Relaxed structures: Co2NiSi6

Films of Co2NiSi6 with (101) faces were cut to different thicknesses. Each has the bulk's composition, and bare surfaces. Indices refer to the conventional cell of the ordered crystal (I4/mmm). On the cubic axes of the simpler crystal in which Co and Ni aren't told apart, (101) is of the type {331}. The in-plane lattice was held at the bulk's, and all atoms relaxed.

The (101) surface of Co2NiSi6 (I4/mmm), 3.7 Å film, relaxed in PBE (Quantum ESPRESSO):
9
Lattice="3.7973 0 0 -1.8986 8.287 0 0 0 16.0658" pbc="T T F"
Si 1.899 7.326 6.597
Co 0 6.018 6.678
Si 1.899 4.702 7.211
Si 1.899 2.241 7.87
Ni 0 0.87 8.033
Si 0 7.787 8.196
Si 0 5.325 8.854
Co 1.899 4.009 9.388
Si 0 2.701 9.468

The (101) surface of Co2NiSi6 (I4/mmm), 7.4 Å film, relaxed in PBE (Quantum ESPRESSO):
18
Lattice="3.7973 0 0 -1.8986 8.287 0 0 0 19.7621" pbc="T T F"
Si 1.899 7.298 6.592
Co 0 6.032 6.785
Si 1.899 4.688 7.193
Si 1.899 2.255 7.699
Ni 0 0.912 7.961
Si 0 7.808 8.245
Si 0 5.194 8.926
Co 1.899 3.898 9.394
Si 0 2.616 9.597
Si 1.899 8.282 10.165
Co 0 7 10.369
Si 1.899 5.704 10.836
Si 1.899 3.089 11.518
Ni 0 1.698 11.801
Si 1.899 0.356 12.063
Si 0 6.209 12.57
Co 1.899 4.865 12.977
Si 0 3.599 13.17

The (101) surface of Co2NiSi6 (I4/mmm), 11.1 Å film, relaxed in PBE (Quantum ESPRESSO):
27
Lattice="3.7973 0 0 -1.8986 8.287 0 0 0 23.4585" pbc="T T F"
Si 1.899 7.259 6.624
Co 0 6.007 6.827
Si 1.899 4.66 7.162
Si 1.899 2.233 7.682
Ni 0 0.875 7.974
Si 0 7.787 8.268
Si 0 5.186 8.96
Co 1.899 3.898 9.365
Si 0 2.613 9.539
Si 1.899 8.262 10.158
Co 0 6.993 10.447
Si 1.899 5.675 10.826
Si 1.899 3.074 11.462
Ni 0 1.74 11.729
Si 1.899 0.406 11.997
Si 0 6.092 12.632
Co 1.899 4.774 13.012
Si 0 3.506 13.301
Si 0 0.868 13.92
Co 0 7.869 14.093
Si 1.899 6.581 14.499
Si 1.899 3.98 15.19
Ni 0 2.605 15.485
Si 1.899 1.247 15.776
Si 0 7.108 16.296
Co 1.899 5.76 16.631
Si 0 4.508 16.834

The (101) surface of Co2NiSi6 (I4/mmm), 14.8 Å film, relaxed in PBE (Quantum ESPRESSO):
36
Lattice="3.7973 0 0 -1.8986 8.287 0 0 0 27.1548" pbc="T T F"
Si 1.899 7.271 6.615
Co 0 6.009 6.819
Si 1.899 4.668 7.17
Si 1.899 2.228 7.678
Ni 0 0.88 7.965
Si 0 7.783 8.27
Si 0 5.189 8.958
Co 1.899 3.888 9.361
Si 0 2.605 9.549
Si 1.899 8.263 10.147
Co 0 7.001 10.454
Si 1.899 5.68 10.804
Si 1.899 3.058 11.456
Ni 0 1.712 11.75
Si 1.899 0.383 12.035
Si 0 6.108 12.631
Co 1.899 4.799 12.97
Si 0 3.528 13.247
Si 0 0.822 13.908
Co 0 7.839 14.185
Si 1.899 6.529 14.524
Si 1.899 3.967 15.12
Ni 0 2.638 15.405
Si 1.899 1.292 15.699
Si 0 6.957 16.351
Co 1.899 5.637 16.701
Si 0 4.374 17.008
Si 0 1.745 17.606
Co 1.899 0.462 17.794
Si 1.899 7.448 18.197
Si 1.899 4.855 18.885
Ni 0 3.471 19.19
Si 1.899 2.122 19.477
Si 0 7.969 19.985
Co 1.899 6.628 20.336
Si 0 5.366 20.54
